Relaxed structures from a DFT study of interstitial Co in RuSi (P213)

They can include metastable forms and reference structures, such as a clean host or a free molecule. Learned potentials proposed many of the starting structures, and made any amorphous part.

A periodic cell (CoRu36Si36, charge -1, net moment 2 μB), relaxed in DD-RSH-CAM:
73
Lattice="0 -4.7051 -9.4102 -9.4102 0 4.7051 -4.7051 9.4102 0" pbc="T T T"
Ru -5.278 2.954 -7.643
Si -2.725 -2.75 -7.495
Si -5.104 5.13 -6.651
Si -5.135 -4.302 -6.622
Si -5.085 0.462 -6.603
Ru -2.894 -0.562 -6.497
Ru -7.628 -0.507 -6.486
Ru -7.627 4.162 -6.517
Ru -6.521 -2.921 -5.314
Ru -1.777 -2.896 -5.298
Ru -11.18 1.792 -5.276
Ru -6.508 1.829 -5.308
Si -4.319 -1.924 -5.157
Si -8.935 -1.916 -5.115
Si -8.985 2.772 -5.144
Si -4.309 2.801 -5.137
Si -6.671 4.35 -4.359
Si -11.308 -0.407 -4.339
Si -6.628 -0.382 -4.333
Si -1.969 -0.41 -4.31
Si -11.346 4.302 -4.317
Ru -4.2 0.586 -4.156
Ru -8.844 5.291 -4.188
Ru -4.131 5.309 -4.169
Ru -8.83 -4.136 -4.148
Ru -8.83 0.584 -4.139
Si -2.478 1.993 -3.07
Ru -5.339 -1.894 -2.979
Ru -9.954 2.939 -2.961
Ru -5.354 3.031 -3.017
Ru -9.949 -1.786 -2.927
Ru -5.268 7.629 -2.938
Si -7.507 -2.784 -2.757
Si -12.133 1.976 -2.781
Si -7.479 1.999 -2.798
Si -7.463 6.627 -2.783
Si -5.369 0.145 -2.004
Si -9.823 0.41 -1.967
Si -9.829 5.138 -1.97
Si -5.108 5.153 -1.982
Ru -7.633 -0.55 -1.801
Ru -2.903 -0.633 -1.808
Ru -12.312 4.15 -1.793
Ru -7.637 4.192 -1.805
Ru -2.878 4.173 -1.846
Co -3.939 1.625 -1.616
Ru -11.134 1.817 -0.604
Ru -6.499 1.841 -0.576
Ru -1.671 1.835 -0.592
Ru -11.193 6.513 -0.569
Ru -6.455 6.495 -0.582
Si -8.93 2.757 -0.466
Si -8.998 -1.917 -0.409
Si -8.998 7.498 -0.413
Si -4.293 7.503 -0.416
Si -4.33 3.07 -0.161
Si -6.63 -0.369 0.417
Si -6.678 4.331 0.407
Si -11.33 4.353 0.399
Si -6.658 9.053 0.388
Ru -8.825 5.332 0.545
Ru -8.821 0.559 0.557
Ru -4.173 0.614 0.649
Ru -4.109 5.324 0.578
Ru -9.86 2.97 1.703
Ru -9.985 7.629 1.781
Si -7.494 1.989 1.915
Ru -5.328 2.999 1.851
Si -12.166 6.647 1.929
Si -7.459 6.689 1.908
Si -9.809 5.16 2.735
Si -9.809 0.393 2.755
Ru -12.327 8.839 2.909

A periodic cell (CoRu36Si36, net moment 3 μB), relaxed in DD-RSH-CAM:
73
Lattice="0 -4.7051 -9.4102 -9.4102 0 4.7051 -4.7051 9.4102 0" pbc="T T T"
Ru -5.278 2.904 -7.642
Si -2.772 -2.748 -7.477
Si -5.072 -4.284 -6.666
Si -5.104 0.418 -6.658
Si -5.125 5.095 -6.664
Ru -2.923 -0.559 -6.489
Ru -7.6 -0.544 -6.506
Ru -7.602 4.147 -6.508
Ru -6.499 -2.936 -5.385
Ru -1.765 -2.913 -5.305
Ru -11.182 1.764 -5.302
Ru -6.48 1.789 -5.277
Si -8.986 -1.953 -5.162
Si -4.301 -1.954 -5.103
Si -4.313 2.731 -5.089
Si -8.954 2.773 -5.103
Si -11.346 4.038 -4.604
Si -11.353 -0.41 -4.321
Si -6.629 -0.393 -4.325
Si -1.942 -0.413 -4.313
Si -6.58 4.29 -4.319
Ru -8.843 -4.165 -4.187
Ru -8.834 0.582 -4.164
Ru -4.121 0.571 -4.136
Ru -8.726 5.243 -4.133
Ru -4.159 5.271 -4.128
Co -11.011 5.455 -3.111
Ru -9.999 -1.769 -2.938
Ru -5.28 -1.692 -2.9
Ru -9.952 2.907 -2.9
Ru -5.258 2.893 -2.908
Ru -5.297 7.622 -2.943
Si -7.732 -2.473 -2.752
Si -12.183 1.949 -2.755
Si -7.459 1.931 -2.756
Si -2.748 1.949 -2.777
Si -7.465 6.684 -2.783
Si -9.86 0.459 -1.973
Si -5.089 0.451 -1.929
Si -5.106 5.109 -1.937
Ru -7.677 -0.456 -1.76
Ru -2.896 -0.547 -1.788
Ru -2.91 4.142 -1.8
Ru -12.409 4.069 -1.71
Ru -7.519 4.096 -1.733
Si -9.522 5.116 -1.687
Ru -11.197 1.778 -0.561
Ru -1.77 1.806 -0.582
Ru -11.231 6.521 -0.56
Ru -6.482 6.498 -0.582
Ru -6.462 1.774 -0.544
Si -8.998 -1.922 -0.386
Si -8.992 2.745 -0.418
Si -4.276 2.769 -0.414
Si -9.013 7.515 -0.418
Si -4.322 7.477 -0.438
Si -6.651 -0.404 0.415
Si -11.372 4.296 0.41
Si -6.597 4.318 0.436
Si -6.618 9.012 0.395
Ru -4.116 5.285 0.547
Ru -8.86 0.588 0.571
Ru -4.107 0.575 0.56
Ru -8.819 5.29 0.575
Ru -9.969 2.938 1.768
Ru -5.25 2.93 1.772
Ru -9.956 7.63 1.771
Si -7.467 1.968 1.885
Si -12.153 6.621 1.88
Si -7.455 6.669 1.937
Si -9.841 0.405 2.751
Si -9.793 5.114 2.758
Ru -12.359 8.792 2.808
